Relaxed structures: Ni6In2Sn3Sb

In Ni6In2Sn3Sb, a fraction x of the In atoms was replaced by Pd. Every composition used one cell of 12 atoms with 2 of these sites, and the atoms and the lattice relaxed.

Ni6In2Sn3Sb (Pmm2), relaxed in PBEsol (our DFT code):
{"group": "Pmm2", "cell": {"a": 4.294, "b": 5.211, "c": 9.011}, "sites": [["In", "1c", 0.5, 0, 0.831], ["In", "1d", 0.5, 0.5, 0.3351], ["Ni", "1a", 0, 0, 0.0012], ["Ni", "1b", 0, 0.5, 0.501], ["Ni", "2g", 0, 0.248, 0.2492], ["Ni", "2g", 0, 0.2515, 0.7499], ["Sb", "1c", 0.5, 0, 0.1656], ["Sn", "1a", 0, 0, 0.5015], ["Sn", "1b", 0, 0.5, 0.9987], ["Sn", "1d", 0.5, 0.5, 0.6678]]}

Ni6In2Sn3Sb (Pmm2), relaxed in LDA (VASP):
{"group": "Pmm2", "cell": {"a": 4.248, "b": 5.17, "c": 8.932}, "sites": [["In", "1c", 0.5, 0, 0.8306], ["In", "1d", 0.5, 0.5, 0.3353], ["Ni", "1a", 0, 0, 0.001], ["Ni", "1b", 0, 0.5, 0.5011], ["Ni", "2g", 0, 0.2483, 0.2492], ["Ni", "2g", 0, 0.2516, 0.7499], ["Sb", "1c", 0.5, 0, 0.1656], ["Sn", "1a", 0, 0, 0.5016], ["Sn", "1b", 0, 0.5, 0.9987], ["Sn", "1d", 0.5, 0.5, 0.6679]]}

Ni6In2Sn3Sb (Pmm2), relaxed in vdW-DF2 (VASP):
{"group": "Pmm2", "cell": {"a": 4.507, "b": 5.479, "c": 9.49}, "sites": [["In", "1c", 0.5, 0, 0.8304], ["In", "1d", 0.5, 0.5, 0.3361], ["Ni", "1a", 0, 0, 0.9997], ["Ni", "1b", 0, 0.5, 0.5012], ["Ni", "2g", 0, 0.2499, 0.2497], ["Ni", "2g", 0, 0.2514, 0.7499], ["Sb", "1c", 0.5, 0, 0.1657], ["Sn", "1a", 0, 0, 0.5012], ["Sn", "1b", 0, 0.5, 0.9989], ["Sn", "1d", 0.5, 0.5, 0.6679]]}

Ni6In2Sn3Sb (Pmm2), relaxed in HSE06 (our DFT code):
{"group": "Pmm2", "cell": {"a": 4.292, "b": 5.241, "c": 9.035}, "sites": [["In", "1c", 0.5, 0, 0.8314], ["In", "1d", 0.5, 0.5, 0.3341], ["Ni", "1a", 0, 0, 0.0024], ["Ni", "1b", 0, 0.5, 0.5014], ["Ni", "2g", 0, 0.2464, 0.2486], ["Ni", "2g", 0, 0.2524, 0.7498], ["Sb", "1c", 0.5, 0, 0.1654], ["Sn", "1a", 0, 0, 0.5022], ["Sn", "1b", 0, 0.5, 0.9984], ["Sn", "1d", 0.5, 0.5, 0.6678]]}

Ni6InPdSn3Sb (Pmm2), relaxed in PBEsol (our DFT code):
{"group": "Pmm2", "cell": {"a": 4.323, "b": 5.109, "c": 8.855}, "sites": [["In", "1c", 0.5, 0, 0.8369], ["Ni", "1a", 0, 0, 0.0029], ["Ni", "1b", 0, 0.5, 0.496], ["Ni", "2g", 0, 0.2504, 0.2499], ["Ni", "2g", 0, 0.2519, 0.7496], ["Pd", "1d", 0.5, 0.5, 0.3297], ["Sb", "1c", 0.5, 0, 0.1883], ["Sn", "1a", 0, 0, 0.5001], ["Sn", "1b", 0, 0.5, 0.0011], ["Sn", "1d", 0.5, 0.5, 0.646]]}

Ni6InPdSn3Sb (Pmm2), relaxed in LDA (VASP):
{"group": "Pmm2", "cell": {"a": 4.279, "b": 5.063, "c": 8.783}, "sites": [["In", "1c", 0.5, 0, 0.8368], ["Ni", "1a", 0, 0, 0.0027], ["Ni", "1b", 0, 0.5, 0.496], ["Ni", "2g", 0, 0.2508, 0.2498], ["Ni", "2g", 0, 0.2518, 0.7496], ["Pd", "1d", 0.5, 0.5, 0.3302], ["Sb", "1c", 0.5, 0, 0.1883], ["Sn", "1a", 0, 0, 0.4999], ["Sn", "1b", 0, 0.5, 0.0009], ["Sn", "1d", 0.5, 0.5, 0.6464]]}

Ni6InPdSn3Sb (Pmm2), relaxed in vdW-DF2 (VASP):
{"group": "Pmm2", "cell": {"a": 4.572, "b": 5.341, "c": 9.295}, "sites": [["In", "1c", 0.5, 0, 0.8378], ["Ni", "1a", 0, 0, 0.0005], ["Ni", "1b", 0, 0.5, 0.4966], ["Ni", "2g", 0, 0.2513, 0.7497], ["Ni", "2g", 0, 0.252, 0.2495], ["Pd", "1d", 0.5, 0.5, 0.3318], ["Sb", "1c", 0.5, 0, 0.191], ["Sn", "1a", 0, 0, 0.4994], ["Sn", "1b", 0, 0.5, 0.0011], ["Sn", "1d", 0.5, 0.5, 0.6436]]}

Ni6InPdSn3Sb (Pmm2), relaxed in HSE06 (our DFT code):
{"group": "Pmm2", "cell": {"a": 4.32, "b": 5.14, "c": 8.874}, "sites": [["In", "1c", 0.5, 0, 0.8374], ["Ni", "1a", 0, 0, 0.0034], ["Ni", "1b", 0, 0.5, 0.4971], ["Ni", "2g", 0, 0.2471, 0.2491], ["Ni", "2g", 0, 0.2524, 0.7498], ["Pd", "1d", 0.5, 0.5, 0.3275], ["Sb", "1c", 0.5, 0, 0.1898], ["Sn", "1a", 0, 0, 0.5001], ["Sn", "1b", 0, 0.5, 0.0019], ["Sn", "1d", 0.5, 0.5, 0.6449]]}

Ni6Pd2Sn3Sb (Pmm2), relaxed in vdW-DF2 (VASP):
{"group": "Pmm2", "cell": {"a": 4.544, "b": 5.292, "c": 9.142}, "sites": [["Ni", "1a", 0, 0, 0.9981], ["Ni", "1b", 0, 0.5, 0.4994], ["Ni", "2g", 0, 0.2489, 0.7506], ["Ni", "2g", 0, 0.2522, 0.251], ["Pd", "1c", 0.5, 0, 0.8321], ["Pd", "1d", 0.5, 0.5, 0.3334], ["Sb", "1c", 0.5, 0, 0.1672], ["Sn", "1a", 0, 0, 0.5016], ["Sn", "1b", 0, 0.5, 0.9991], ["Sn", "1d", 0.5, 0.5, 0.666]]}

Ni6Pd2Sn3Sb (Pmm2), relaxed in HSE06 (our DFT code):
{"group": "Pmm2", "cell": {"a": 4.33, "b": 5.076, "c": 8.724}, "sites": [["Ni", "1a", 0, 0, 0.0011], ["Ni", "1b", 0, 0.5, 0.4996], ["Ni", "2g", 0, 0.2474, 0.2504], ["Ni", "2g", 0, 0.2513, 0.7503], ["Pd", "1c", 0.5, 0, 0.835], ["Pd", "1d", 0.5, 0.5, 0.3277], ["Sb", "1c", 0.5, 0, 0.1675], ["Sn", "1a", 0, 0, 0.5027], ["Sn", "1b", 0, 0.5, 0], ["Sn", "1d", 0.5, 0.5, 0.6651]]}
